Computed properties of TaCoGe2 (P4/nmm)

TaCoGe2 was derived from HfCoGe2 (P4/nmm) by replacing Hf by Ta.

Our DFT code relaxed the cell in r2SCAN, with our DFT code's soft PAW datasets, plane waves to 500 eV, Gaussian smearing of 0.1 eV. A copy was also relaxed with the hybrid HSE06 (our DFT code), PBEsol (our DFT code) and the machine-learned potential SevenNet-0.

Computing times, on virtual CPUs of a shared AMD EPYC server
Method | k-points | One run
r2SCAN (our DFT code) | 10×10×4 | 59 s on 1 CPU
r2SCAN (VASP) | 10×10×4 | not given
PBEsol (our DFT code) | 10×10×4 | 37 s on 1 CPU
r2SCAN (our DFT code, second run) | 10×10×4 | 45 s on 1 CPU
HSE06 (our DFT code) | 8×8×3 | 49 s on 4 CPUs
HSEsol (our DFT code) | 8×8×3 | 59 s on 4 CPUs
SevenNet-0 | n/a | under 1 s on 1 CPU
PBEsol+DMFT (w2dynamics) | 10×10×4 | not given
One run is the wall time to compute the 8-atom cell from scratch, at fixed geometry with those k-points, plus any analysis of its bands, orbitals and charges, which differs between methods. DMFT's k-points and times are for primitive cells, which can have fewer atoms, and one run covers its bands and all the iterations of its loop.

The properties listed below are for a state with no moment on Co. HSE06 tends to make a metal's bands too wide and its moments too large, so a GGA is often nearer to measurement. The density of states is a broadened average over interpolated bands, and can be 20% or more from the value at the Fermi level itself.

The crystal is tetragonal (P4/nmm). Its primitive cell in fractional coordinates:
a, b, c = 3.688, 3.688, 8.551 Å; α, β, γ = 90°, 90°, 90°
Co 0 0 0
Co 0.5 0.5 0
Ge 0 0 0.5
Ge 0.5 0.5 0.5
Ge 0.5 0 0.8324
Ge 0 0.5 0.1676
Ta 0.5 0 0.259
Ta 0 0.5 0.741

Property | r2SCAN | HSE06 | PBEsol | SevenNet-0
Formation energy (eV/atom) | −0.167 | −0.136 | −0.311 | −0.359
Volume per atom (Å³) | 14.54 | 14.44 | 14.35 | 14.87
Bulk modulus (GPa) | 180 | 187 | 183 | 189
Density of states at E_F (states/eV per atom) | 0.44 | 0.31 | 0.51 | n/a
Shear modulus (GPa) | 105 | 117 | 102 | 53
Debye temperature from elasticity (K) | 419 | 441 | 412 | 304
Highest phonon at Γ (cm⁻¹) | n/a | 332 | 319 | 259

It has no band gap in r2SCAN, and the states at the Fermi level are mainly Co d and Ta d. It has none in HSE06 or HSEsol either. VdW-DF2 in the program VASP disagrees on the formation energy, giving 0.031 eV/atom. Dynamical mean-field theory (PBEsol+DMFT in w2dynamics; U = 7.3 eV and J = 0.88 eV on Co d) describes the paramagnet at 600 K. Such results depend on U and J. The paramagnet is a Fermi liquid. It has a mass enhancement of 1.2 and no large unscreened d moment.

At 0 K, PBEsol finds no imaginary vibration at the zone centre.